Relaxed structures: Cd6SSe2Te3

One point defect at a time was put into Cd6SSe2Te3: Se vacancy; Cd vacancy (next to 2 Se and 2 Te); F interstitial. The perfect cell has 24 atoms. Its lattice was held, and the atoms relaxed.

Cd6SSe2Te3 (C222), relaxed in r2SCAN:
{"group": "C222", "cell": {"a": 6.316, "b": 18.938, "c": 6.28}, "sites": [["Cd", "4k", 0.25, 0.25, 0.7345], ["Cd", "8l", 0.2437, 0.4194, 0.275], ["S", "2c", 0, 0.5, 0.5], ["Se", "4h", 0, 0.1656, 0.5], ["Te", "2a", 0, 0, 0], ["Te", "4g", 0, 0.3351, 0]]}

Cd6SSe2Te3 (C222), relaxed in PBEsol:
{"group": "C222", "cell": {"a": 6.251, "b": 18.744, "c": 6.227}, "sites": [["Cd", "4k", 0.25, 0.25, 0.7349], ["Cd", "8l", 0.2436, 0.4195, 0.275], ["S", "2c", 0, 0.5, 0.5], ["Se", "4h", 0, 0.1657, 0.5], ["Te", "2a", 0, 0, 0], ["Te", "4g", 0, 0.3352, 0]]}

A neutral Se vacancy in Cd6SSe2Te3 (C222), 24-atom cell, relaxed in r2SCAN:
23
Lattice="6.3155 0 6.2799 -6.3155 0 6.2799 3.1578 -9.4691 0" pbc="T T T"
Cd 1.624 -1.563 1.369
Cd 1.458 -7.964 1.527
Te 3.186 -3.105 3.112
Te 3.264 -9.431 3.189
Te 0.232 -6.154 3.387
Cd -2.009 -1.122 4.529
Cd -1.555 -7.905 4.669
Cd 4.799 -1.408 4.747
Cd 4.896 -7.939 5.009
Cd 1.517 -4.151 5.333
Se -3.29 -6.46 6.186
S -0.075 -9.344 6.301
Se 3.26 -6.25 6.268
Se 6.258 -3.104 6.294
S 3.238 -0.071 6.317
Cd 1.552 -2.065 7.192
Cd 1.721 -7.947 7.634
Cd 4.852 -4.832 7.874
Cd -2.019 -5.257 8.104
Te 0.211 -0.178 9.16
Te 0.102 -6.424 9.415
Te 3.155 -3.167 9.418
Cd 1.514 -4.65 11.123

A neutral Se vacancy in Cd6SSe2Te3 (C222), 24-atom cell, relaxed in PBEsol:
23
Lattice="6.2513 0 6.227 -6.2513 0 6.227 3.1256 -9.3722 0" pbc="T T T"
Cd 1.608 -1.55 1.356
Cd 1.452 -7.875 1.513
Te 3.137 -3.079 3.101
Te 3.236 -9.33 3.157
Te 0.247 -6.081 3.369
Cd -1.982 -1.11 4.491
Cd -1.524 -7.831 4.623
Cd 4.746 -1.395 4.704
Cd 4.84 -7.854 4.966
Cd 1.502 -4.115 5.292
Se -3.256 -6.395 6.116
Se 3.213 -6.182 6.22
Se 6.185 -3.075 6.244
S -0.072 -9.25 6.256
S 3.201 -0.069 6.266
Cd 1.54 -2.03 7.123
Cd 1.703 -7.875 7.584
Cd 4.802 -4.789 7.82
Cd -1.997 -5.201 8.027
Te 0.222 -0.191 9.081
Te 0.1 -6.362 9.34
Te 3.109 -3.126 9.32
Cd 1.496 -4.596 11.023

A neutral Cd vacancy (next to 2 Se and 2 Te) in Cd6SSe2Te3 (C222), 24-atom cell, relaxed in r2SCAN:
23
Lattice="6.3155 0 6.2799 -6.3155 0 6.2799 3.1578 -9.4691 0" pbc="T T T"
Cd 1.607 -7.737 1.45
Cd 1.55 -1.732 1.45
Te 0 0 3.095
Te 0.585 -5.73 3.204
Te 2.573 -3.74 3.204
Cd 4.766 -7.945 4.893
Cd -1.608 -1.524 4.893
Cd -1.672 -8.231 5.179
Cd 4.83 -1.238 5.179
Se -3.135 -6.289 6.097
Se 6.293 -3.18 6.097
Se 3.241 -6.318 6.246
Se -0.083 -3.151 6.246
S 6.289 -9.386 6.427
S -3.132 -0.083 6.427
Cd 1.625 -7.799 7.658
Cd 4.847 -4.835 7.684
Cd -1.689 -4.634 7.684
Cd 1.533 -1.67 7.658
Te -0.108 -6.357 9.317
Te 3.266 -3.112 9.317
Te 0 0 9.424
Cd 1.579 -4.735 10.806

A neutral Cd vacancy (next to 2 Se and 2 Te) in Cd6SSe2Te3 (C222), 24-atom cell, relaxed in PBEsol:
23
Lattice="6.2513 0 6.227 -6.2513 0 6.227 3.1256 -9.3722 0" pbc="T T T"
Cd 1.582 -7.659 1.445
Cd 1.544 -1.713 1.445
Te 0 0 3.072
Te 0.57 -5.678 3.195
Te 2.556 -3.694 3.195
Cd 4.715 -7.863 4.854
Cd -1.59 -1.51 4.854
Cd -1.659 -8.154 5.139
Cd 4.784 -1.218 5.139
Se -3.108 -6.219 6.056
Se 6.233 -3.153 6.056
Se 3.184 -6.219 6.155
Se -0.058 -3.153 6.155
S 6.215 -9.286 6.38
S -3.089 -0.086 6.38
Cd 1.614 -7.708 7.588
Cd 4.801 -4.8 7.623
Cd -1.676 -4.572 7.623
Cd 1.512 -1.664 7.588
Te -0.113 -6.292 9.235
Te 3.239 -3.08 9.235
Te 0 0 9.33
Cd 1.563 -4.686 10.714

A neutral F interstitial in Cd6SSe2Te3 (C222), 24-atom cell, relaxed in r2SCAN:
25
Lattice="6.3155 0 6.2799 -6.3155 0 6.2799 3.1578 -9.4691 0" pbc="T T T"
Cd 1.522 -7.893 1.455
Cd 1.635 -1.576 1.455
Te 0 0 3.091
Te -0.02 -6.347 3.25
Te 3.178 -3.122 3.25
Cd 1.579 -4.735 4.908
Cd 4.616 -8.077 5.108
Cd -1.537 -7.891 5.065
Cd 4.694 -1.578 5.065
Cd -1.459 -1.392 5.108
S -0.039 -9.455 6.406
Se -3.173 -6.254 6.39
Se 3.175 -6.217 6.423
Se -0.017 -3.252 6.423
Se 6.331 -3.215 6.39
F 0 0 6.397
S 3.197 -0.014 6.406
Cd 1.706 -8.067 7.719
Cd 1.452 -1.402 7.719
Cd -1.529 -4.826 7.958
Cd 4.686 -4.643 7.958
Te 0.017 -6.522 9.561
Te 3.141 -2.948 9.561
Te 0 0 9.711
Cd 1.579 -4.735 11.082

A neutral F interstitial in Cd6SSe2Te3 (C222), 24-atom cell, relaxed in PBEsol:
25
Lattice="6.2513 0 6.227 -6.2513 0 6.227 3.1256 -9.3722 0" pbc="T T T"
Cd 1.513 -7.821 1.446
Cd 1.612 -1.551 1.446
Te 0 0 3.08
Te -0.016 -6.287 3.222
Te 3.142 -3.086 3.222
Cd 1.563 -4.686 4.866
Cd -1.525 -7.814 5.017
Cd 4.65 -1.558 5.017
Cd 4.585 -7.981 5.057
Cd -1.46 -1.391 5.057
Se -3.141 -6.19 6.335
Se 6.266 -3.182 6.335
F 0 0 6.342
S -0.041 -9.358 6.351
Se 3.143 -6.156 6.37
Se -0.017 -3.216 6.37
S 3.166 -0.015 6.351
Cd 1.67 -7.971 7.663
Cd 1.456 -1.402 7.663
Cd -1.516 -4.773 7.894
Cd 4.642 -4.599 7.894
Te 0.013 -6.456 9.481
Te 3.113 -2.917 9.481
Te 0 0 9.614
Cd 1.563 -4.686 10.986
